Relaxed structures: Na4MgGe2Se6

In Na4MgGe2Se6, one Na atom in 8 (site 4 of 4) was replaced by Li, K or Ca. All runs used one cell of 26 atoms, in which the atoms and the lattice relaxed.

Na4MgGe2Se6 (C2), relaxed in r2SCAN (VASP):
{"group": "C2", "cell": {"a": 7.725, "b": 11.975, "c": 7.094, "beta": 106.82}, "sites": [["Ge", "4c", 0.163, 0.1611, 0.5564], ["Mg", "2b", 0, 0.4844, 0.5], ["Na", "2a", 0, 0.3085, 0], ["Na", "2a", 0, 0.6761, 0], ["Na", "2a", 0, 0.9996, 0], ["Na", "2b", 0, 0.8469, 0.5], ["Se", "4c", 0.2249, 0.5033, 0.2499], ["Se", "4c", 0.2288, 0.6501, 0.721], ["Se", "4c", 0.2328, 0.3311, 0.7354]]}

Li substituting for Na (site 4 of 4) in Na4MgGe2Se6 (C2), 1 in 8, relaxed in r2SCAN (VASP):
26
Lattice="7.6638 0 -0.0214 -1.7976 -5.9432 -6.7884 -1.7976 5.9432 -6.7884" pbc="T T T"
Se 1.456 0.036 -11.878
Ge 1.905 1.94 -10.575
Na 3.051 -1.822 -10.199
Mg -0.78 -0.179 -10.188
Ge 4.198 1.94 -9.822
Se 4.344 -4.148 -8.697
Se 0.496 1.844 -8.7
Se 0.53 -2.014 -8.576
Se 4.436 3.958 -8.617
Se 4.646 0.036 -8.519
Na -1.789 -5.939 -6.787
Na 2.011 -3.914 -6.823
Na 5.844 -2.235 -6.791
Na 2.026 0.004 -6.8
Na -1.774 2.029 -6.764
Na 2.057 3.708 -6.818
Se 3.465 -1.985 -4.992
Se -0.517 -0.041 -5.028
Se -0.293 3.929 -5.011
Se -0.259 -4.099 -4.888
Se 3.556 1.795 -4.912
Ge -0.121 1.908 -3.776
Li 1.017 -1.823 -3.4
Mg 4.849 -0.203 -3.41
Ge 2.156 1.908 -3.023
Se 2.551 -0.041 -1.771

Li substituting for Na (site 4 of 4) in Na4MgGe2Se6 (C2), 1 in 8, relaxed in PBEsol (GPAW):
26
Lattice="7.6459 0 -0.0038 -1.809 -5.9019 -6.78 -1.809 5.9019 -6.78" pbc="T T T"
Se 1.427 0.024 -11.871
Ge 1.874 1.933 -10.563
Na 3.021 -1.809 -10.173
Mg -0.802 -0.173 -10.171
Ge 4.167 1.933 -9.782
Se 4.298 -4.139 -8.664
Se 0.451 1.837 -8.687
Se 0.492 -1.982 -8.555
Se 4.409 3.963 -8.586
Se 4.615 0.024 -8.474
Na -1.778 -5.88 -6.761
Na 1.99 -3.868 -6.805
Na 5.796 -2.256 -6.766
Na 1.983 0.022 -6.801
Na -1.785 2.034 -6.757
Na 2.055 3.646 -6.8
Se 3.441 -1.939 -4.98
Se -0.525 -0.069 -5.031
Se -0.287 3.92 -5.007
Se -0.246 -4.065 -4.875
Se 3.553 1.763 -4.902
Ge -0.132 1.886 -3.775
Li 1.007 -1.805 -3.391
Mg 4.83 -0.203 -3.393
Ge 2.146 1.886 -3.006
Se 2.539 -0.069 -1.751

K substituting for Na (site 4 of 4) in Na4MgGe2Se6 (C2), 1 in 8, relaxed in r2SCAN (VASP):
26
Lattice="7.8377 0 -0.0113 -1.8481 -6.0514 -6.7896 -1.8481 6.0514 -6.7896" pbc="T T T"
Na 4.079 -0.013 -13.563
Se 1.459 0.04 -11.894
Ge 1.963 1.916 -10.573
Na 3.106 -1.884 -10.193
Mg -0.813 -0.193 -10.187
Ge 4.249 1.916 -9.813
Se 4.467 -4.245 -8.701
Se 0.565 1.738 -8.676
Se 0.523 -2.038 -8.614
Se 4.319 3.964 -8.569
Se 4.753 0.04 -8.492
Na 2.116 -3.868 -6.765
Na -1.79 -2.351 -6.821
Na 2.133 -0.013 -6.823
Na 5.944 2.183 -6.831
Na 2.013 3.7 -6.764
Se -0.703 0.156 -5.176
Se 3.741 -2.087 -5.027
Se -0.3 4.014 -4.971
Se -0.342 -4.313 -4.909
Se 3.593 1.806 -4.896
Ge -0.119 1.958 -3.786
K 1.035 -1.801 -3.398
Mg 4.954 -0.16 -3.403
Ge 2.19 1.958 -3.01
Se 2.773 0.156 -1.619

K substituting for Na (site 4 of 4) in Na4MgGe2Se6 (C2), 1 in 8, relaxed in PBEsol (GPAW):
26
Lattice="7.8117 0 0.0146 -1.8644 -6.0175 -6.7632 -1.8644 6.0175 -6.7632" pbc="T T T"
Se 1.41 0.031 -11.859
Ge 1.918 1.904 -10.522
Na 3.062 -1.841 -10.134
Mg -0.844 -0.188 -10.141
Ge 4.206 1.904 -9.746
Se 4.399 -4.237 -8.64
Se 0.482 -1.999 -8.565
Se 0.511 1.714 -8.623
Se 4.271 3.966 -8.515
Se 4.715 0.031 -8.408
Na -1.811 -2.386 -6.786
Na 2.093 -0.009 -6.765
Na 5.905 2.191 -6.774
Na 2.084 -3.826 -6.73
Na 1.988 3.632 -6.733
Na 5.896 6.009 -6.739
Se -0.707 0.145 -5.18
Se 3.718 -2.051 -4.989
Se -0.305 4.019 -4.954
Se -0.334 -4.304 -4.897
Se 3.589 1.78 -4.865
Ge -0.132 1.951 -3.778
K 1.021 -1.788 -3.378
Mg 4.927 -0.158 -3.371
Ge 2.174 1.951 -2.978
Se 2.749 0.145 -1.576

Ca substituting for Na (site 4 of 4) in Na4MgGe2Se6 (C2), 1 in 8, relaxed in r2SCAN (VASP):
26
Lattice="7.7245 0 -0.0323 -1.8024 -6.0352 -6.8271 -1.8024 6.0352 -6.8271" pbc="T T T"
Na 4.061 0.034 -13.597
Se 1.427 -0.043 -11.989
Ge 1.923 1.919 -10.677
Na 3.09 -1.855 -10.265
Mg -0.772 -0.205 -10.249
Ge 4.256 1.919 -9.853
Se 4.394 -4.221 -8.764
Se 0.469 1.875 -8.713
Se 0.562 -2.048 -8.63
Se 4.467 4.062 -8.624
Se 4.752 -0.043 -8.541
Na 2.083 -3.972 -6.854
Na 5.89 -2.289 -6.882
Na 2.119 0.034 -6.932
Na 5.899 2.063 -6.849
Na 2.092 3.747 -6.821
Se 3.515 -1.973 -5.078
Se -0.548 0.031 -5.086
Se -0.212 -4.16 -4.957
Se -0.305 3.987 -5.04
Se 3.588 1.814 -4.938
Ge -0.121 1.978 -3.787
Ca 1.03 -1.9 -3.422
Mg 4.892 -0.189 -3.438
Ge 2.18 1.978 -3.056
Se 2.608 0.031 -1.757

Ca substituting for Na (site 4 of 4) in Na4MgGe2Se6 (C2), 1 in 8, relaxed in PBEsol (GPAW):
26
Lattice="7.6853 0 -0.0183 -1.8055 -5.9947 -6.8066 -1.8055 5.9947 -6.8066" pbc="T T T"
Na 4.055 0.033 -13.562
Se 1.404 -0.019 -11.946
Ge 1.9 1.913 -10.639
Na 3.056 -1.846 -10.224
Mg -0.787 -0.218 -10.214
Ge 4.212 1.913 -9.808
Se 4.324 -4.227 -8.69
Se 0.452 1.869 -8.708
Se 0.526 -1.986 -8.571
Se 4.419 4.025 -8.608
Se 4.707 -0.019 -8.501
Na 2.057 0.033 -6.885
Na 2.044 -3.915 -6.849
Na 5.857 -2.302 -6.842
Na 5.873 2.079 -6.792
Na 2.06 3.692 -6.799
Se -0.558 -0.018 -5.114
Se -0.294 4.008 -5.052
Se 3.498 -1.97 -5.033
Se 3.593 1.768 -4.951
Se -0.22 -4.126 -4.915
Ge -0.141 1.957 -3.787
Ca 1.019 -1.855 -3.408
Mg 4.861 -0.169 -3.417
Ge 2.178 1.957 -3.029
Se 2.595 -0.018 -1.702
